Relaxed structures: Pb4SiGe

In Pb4SiGe, a fraction x of the Si atoms was replaced by Sn. Every composition used one cell of 12 atoms with 2 of these sites, and the atoms and the lattice relaxed.

Pb4SiGe (P4/mmm), relaxed in PBE (VASP):
{"group": "P4/mmm", "cell": {"a": 5.106, "c": 7.08}, "sites": [["Ge", "1a", 0, 0, 0], ["Pb", "4i", 0, 0.5, 0.2563], ["Si", "1d", 0.5, 0.5, 0.5]]}

Pb8SnSiGe2 (I4/mmm), relaxed in PBE (VASP):
{"group": "I4/mmm", "cell": {"a": 7.357, "c": 14.23}, "sites": [["Ge", "4d", 0, 0.5, 0.25], ["Pb", "16m", 0.2405, 0.2405, 0.1255], ["Si", "2a", 0, 0, 0], ["Sn", "2b", 0, 0, 0.5]]}

Pb4SnGe (P4/mmm), relaxed in PBE (VASP):
{"group": "P4/mmm", "cell": {"a": 5.127, "c": 7.627}, "sites": [["Ge", "1a", 0, 0, 0], ["Pb", "4i", 0, 0.5, 0.2369], ["Sn", "1d", 0.5, 0.5, 0.5]]}
